Relaxed structures: SnSi5C4Ge2

One point defect at a time was put into SnSi5C4Ge2: Ge vacancy (next to 4 Si); Si interstitial. The perfect cell has 24 atoms. Its lattice was held, and the atoms relaxed.

SnSi5C4Ge2 (P1), relaxed in r2SCAN (VASP):
24
Lattice="0 0 -6.8352 -0.2245 5.9783 3.4176 8.3244 3.0468 1.7088" pbc="T T T"
Si 6.415 2.899 -5.126
Si 0.771 1.733 -3.418
C 2.723 1.905 -3.418
Si 3.176 3.959 -3.418
Ge 5.444 4.037 -3.417
Ge 8.119 5.894 -3.418
Si 6.415 2.899 -1.708
C 8.302 3.1 -1.709
Sn 0.653 5.12 -1.709
C 2.817 5.055 -1.709
Si 3.3 7.018 -1.709
C 5.273 7.156 -1.709
Si 0.771 1.733 -0.001
C 2.723 1.905 0
Si 3.176 3.959 0
Ge 5.444 4.037 0.001
Ge 8.119 5.894 -0.001
Si 5.822 6.304 0
C 8.302 3.1 1.709
Sn 0.653 5.12 1.709
C 2.817 5.055 1.709
Si 3.3 7.018 1.709
C 5.273 7.156 1.709
Si 5.822 6.304 3.418

SnSi5C4Ge2 (P1), relaxed in PBEsol (GPAW):
24
Lattice="0 0 -6.7004 -0.2731 6.0044 3.3502 8.3559 2.9937 1.6751" pbc="T T T"
Si 6.475 2.849 -5.025
Si 0.798 1.707 -3.35
C 2.736 1.893 -3.351
Si 3.139 3.953 -3.35
Ge 8.08 5.837 -3.35
C -0.002 0.031 -3.35
Ge 5.431 4.039 -3.35
Si 6.475 2.849 -1.675
Sn 0.648 5.104 -1.675
C 2.811 5.057 -1.675
Si 3.263 7.027 -1.675
C 5.237 7.171 -1.675
C -0.002 0.031 0
Si 0.798 1.707 0
C 2.736 1.893 0
Si 3.139 3.953 0
Ge 5.431 4.039 0
Ge 8.08 5.837 0
Si 5.772 6.324 0
Sn 0.648 5.104 1.675
C 2.811 5.057 1.675
Si 3.263 7.027 1.675
C 5.237 7.171 1.675
Si 5.772 6.324 3.35

SnSi5C4Ge2 (started in P1), relaxed in rev-vdW-DF2 (CP2K):
{"group": "Cm", "cell": {"a": 17.848, "b": 3.423, "c": 6.037, "beta": 107.56}, "sites": [["C", "2a", 0.1655, 0, 0.8508], ["C", "2a", 0.1788, 0.5, 0.3359], ["C", "2a", 0.3283, 0.5, 0.135], ["C", "2a", 0.4989, 0.5, 0.9904], ["Ge", "2a", 0.3312, 0, 0.6611], ["Ge", "2a", 0.4936, 0, 0.5191], ["Si", "2a", 0.0502, 0, 0.7637], ["Si", "2a", 0.1965, 0, 0.5376], ["Si", "2a", 0.2113, 0.5, 0.041], ["Si", "2a", 0.3581, 0, 0.3079], ["Si", "2a", 0.3874, 0.5, 0.9098], ["Sn", "2a", 0.0504, 0.5, 0.1978]]}

A neutral Ge vacancy (next to 4 Si) in SnSi5C4Ge2 (P1), 24-atom cell, relaxed in r2SCAN (VASP):
23
Lattice="0 0 -6.8352 -0.2245 5.9783 3.4176 8.3244 3.0468 1.7088" pbc="T T T"
Si 6.422 2.874 -4.814
Si 0.801 1.634 -3.44
C 2.708 1.783 -3.431
Si 3.639 4.593 -3.431
Ge 7.874 5.749 -3.396
C -0.224 5.97 -3.377
Si 6.418 2.853 -2.015
Sn 0.785 5.03 -1.727
C 2.931 5.152 -1.691
C 5.241 7.18 -1.665
Si 3.284 7.091 -1.631
Si 0.763 1.686 0.024
C 2.696 1.971 0.018
Si 3.234 3.998 0.019
Ge 5.532 3.962 0.007
Ge 8.099 5.848 -0.022
Si 5.778 6.271 -0.01
Si 3.236 7.079 1.625
Sn 0.588 4.98 1.729
C 2.807 5.133 1.699
C 5.213 7.163 1.651
C 8.1 8.975 1.673
Si 5.515 6.224 3.407

A neutral Ge vacancy (next to 4 Si) in SnSi5C4Ge2 (P1), 24-atom cell, relaxed in PBEsol (GPAW):
23
Lattice="0 0 -6.7004 -0.2731 6.0044 3.3502 8.3559 2.9937 1.6751" pbc="T T T"
Si 6.465 2.855 -4.685
Si 0.823 1.609 -3.371
C 2.719 1.801 -3.361
Si 3.641 4.537 -3.364
Ge 7.829 5.689 -3.327
C -0.257 5.975 -3.316
Si 6.454 2.836 -2.01
Sn 0.776 5.027 -1.69
C 2.921 5.15 -1.647
Si 3.244 7.101 -1.616
C 5.209 7.2 -1.645
Si 0.784 1.657 0.024
C 2.709 1.954 0.013
Ge 5.553 3.947 0.008
Si 3.228 4.003 0.019
Ge 8.055 5.807 -0.024
C -0.262 5.939 -0.032
Si 5.718 6.28 -0.01
Si 3.193 7.086 1.614
C 5.178 7.183 1.628
Sn 0.573 4.96 1.691
C 2.789 5.127 1.661
Si 5.462 6.225 3.339

A neutral Ge vacancy (next to 4 Si) in SnSi5C4Ge2 (P1), 24-atom cell, relaxed in rev-vdW-DF2 (CP2K):
23
Lattice="0 0 -6.8469 -0.2498 6.0318 3.4234 8.3896 3.0414 1.7117" pbc="T T T"
Si 6.473 2.893 -4.799
Si 0.814 1.622 -3.446
C 2.72 1.772 -3.436
Si 3.679 4.594 -3.436
Ge 7.905 5.757 -3.401
Si 6.467 2.87 -2.042
Sn 0.787 5.055 -1.735
C 2.957 5.196 -1.693
C 5.258 7.245 -1.666
C 8.138 9.067 -1.67
Si 3.287 7.146 -1.634
Si 0.777 1.68 0.025
C 2.713 1.974 0.018
Si 3.25 4.031 0.022
Ge 5.569 3.978 0.007
Ge 8.135 5.862 -0.024
Si 5.781 6.313 -0.01
Si 3.237 7.131 1.631
Sn 0.575 5.006 1.732
C 2.831 5.174 1.704
C 5.229 7.225 1.652
C 8.136 9.021 1.671
Si 5.52 6.272 3.412

A neutral Si interstitial in SnSi5C4Ge2 (P1), 24-atom cell, relaxed in r2SCAN (VASP):
25
Lattice="0 0 -6.8352 -0.2245 5.9783 3.4176 8.3244 3.0468 1.7088" pbc="T T T"
Si 6.348 2.851 -5.094
Si 2.971 4.306 -3.451
C 2.94 1.538 -3.446
Si 1.492 2.587 -3.438
Ge 5.238 3.938 -3.417
Si 6.063 2.684 -1.698
C 7.924 2.982 -1.725
Si 7.525 4.754 -1.703
C 2.779 5.147 -1.709
Si 3.363 6.98 -1.674
C 5.325 7.069 -1.72
Sn 0.614 5.286 -1.632
Si 0.832 1.687 -0.002
C 2.737 1.887 -0.013
Si 3.095 4.005 0.003
Ge 5.366 3.988 0.038
Si 5.806 6.247 0.048
Ge 8.156 5.989 0.124
Sn 0.532 5.27 1.65
Si 3.257 6.941 1.647
C 8.236 3.111 1.731
C 2.681 5.133 1.661
C 5.129 6.966 1.747
Ge 8.137 5.965 3.283
Si 5.8 6.189 3.41

A neutral Si interstitial in SnSi5C4Ge2 (P1), 24-atom cell, relaxed in PBEsol (GPAW):
25
Lattice="0 0 -6.7004 -0.2731 6.0044 3.3502 8.3559 2.9937 1.6751" pbc="T T T"
Si 6.42 2.774 -4.983
C 8.282 3.036 -4.997
C 2.931 1.544 -3.39
Si 1.44 2.563 -3.378
Ge 5.216 3.905 -3.357
Si 2.936 4.276 -3.39
Si 6.111 2.618 -1.658
C 7.954 2.968 -1.68
Si 7.49 4.739 -1.658
C 2.782 5.137 -1.672
Si 3.34 6.99 -1.669
C 5.305 7.052 -1.688
Sn 0.616 5.329 -1.572
Si 0.872 1.655 -0.008
C 2.771 1.862 -0.016
Si 3.07 3.996 -0.006
Ge 5.365 3.982 0.062
Si 5.789 6.257 0.054
Ge 8.16 5.981 0.172
C 2.666 5.125 1.611
Sn 0.516 5.282 1.609
Si 3.208 6.954 1.628
C 5.079 6.953 1.715
Ge 8.12 5.931 3.162
Si 5.769 6.171 3.334

A neutral Si interstitial in SnSi5C4Ge2 (P1), 24-atom cell, relaxed in rev-vdW-DF2 (CP2K):
25
Lattice="0 0 -6.8469 -0.2498 6.0318 3.4234 8.3896 3.0414 1.7117" pbc="T T T"
Si 6.377 2.873 -5.155
C 3.22 1.492 -3.483
Ge 5.236 3.947 -3.454
Si 2.974 4.382 -3.477
Ge 8.089 5.902 -3.501
Si 1.764 2.48 -3.411
C 2.756 5.21 -1.752
Si 3.398 7.029 -1.751
C 5.337 7.146 -1.793
Si 6.118 2.737 -1.701
C 7.976 2.934 -1.708
Sn 0.556 5.264 -1.677
Si 8.088 4.729 -1.565
C 2.696 1.913 -0.058
Si 0.781 1.712 0.008
Si 3.056 4.026 -0.031
Ge 5.35 4.076 0.007
Si 5.674 6.385 0.051
Ge 7.958 6.041 0.258
C 8.262 3.12 1.712
Sn 0.474 5.199 1.687
C 2.647 5.187 1.659
Si 3.258 6.988 1.676
C 5.117 7.066 1.808
Si 5.783 6.231 3.399
